Crystal record: SrMg2PAs (P3m1)

This crystal was derived from CaMg2PAs (P3m1) by replacing Ca by Sr.

Method
We optimised the atoms and lattice with plane-wave r2SCAN in VASP, keeping the symmetry. For comparison we relaxed it with the hybrid HSE06 (VASP).

Computing times, on virtual CPUs of a shared Intel Xeon server
Method | k-points | One run
r2SCAN (VASP) | 7×7×4 | not given
GLLB-SC (GPAW) | 7×7×4 | 69 s on 2 CPUs
DD-r2SCANH (VASP) | 4×4×2 | not given
HSE06 (VASP) | 4×4×2 | not given
One run is the wall time to compute the 5-atom cell from scratch, at fixed geometry with those k-points, plus any analysis of its bands, orbitals and charges, which differs between methods. One run of DD-r2SCANH (VASP) leaves out the run for its permittivity. Semilocal runs correct the energies, forces and stresses of HSE06 (VASP) for a coarse k-mesh, and a single run's time leaves them out.

The formation energy's elemental references include orthorhombic P. For the thermal conductivity, force constants were fitted to randomly displaced supercells, with k-meshes of their own, for the phonons' Boltzmann equation with three-phonon, four-phonon and isotope scattering. The crystal is perfect, ordered and at its 0 K volume, and conduction and scattering by electrons are left out. With r2SCAN or PBEsol, half of about 90 measured crystals came within a fifth and nine in ten within a factor of 2, not counting the softest and most anharmonic, for which no value is given. Where no program gave Born charges under r2SCAN, PBEsol's were used, which in eleven tests changed a value by up to 4%. A random alloy can conduct several times less than an ordered one, and tens of times less if its masses differ widely. A learned potential lacks long-range dipole forces, and is typically 10 to 25% from DFT. The HSE06 k-mesh is coarse, which can put its gap about 0.05 eV off.

Structure
data_SrMg2PAs
_symmetry_space_group_name_H-M 'P3m1'
_symmetry_Int_Tables_number 156
_cell_length_a 4.352
_cell_length_b 4.352
_cell_length_c 7.339
_cell_angle_alpha 90
_cell_angle_beta 90
_cell_angle_gamma 120
loop_
_atom_site_label
_atom_site_fract_x
_atom_site_fract_y
_atom_site_fract_z
Mg1 0.3333 0.6667 0.363
Mg2 0.6667 0.3333 0.6194
P1 0.6667 0.3333 0.2617
Sr1 0 0 0.9992
As1 0.3333 0.6667 0.7324

Properties
Property | Method and value
Band gap (eV) | r2SCAN gives 1.72, HSE06 gives 2.00
Formation energy (eV/atom) | r2SCAN gives −1.155, HSE06 gives −1.091
Volume per atom (Å³) | r2SCAN gives 24.08, HSE06 gives 24.02
Mean lattice thermal conductivity at 300 K (W/(m K)) | r2SCAN gives 6.73

In r2SCAN the gap is indirect; the valence edge is mainly As p and P p. GLLB-SC in the program GPAW disagrees on the band gap, giving 2.77 eV. The machine-learned potential PET-OMat-S disagrees on the mean lattice thermal conductivity at 300 K, giving 4.94 W/(m K).

Stability
At 0 K, r2SCAN finds no imaginary vibration at the zone centre.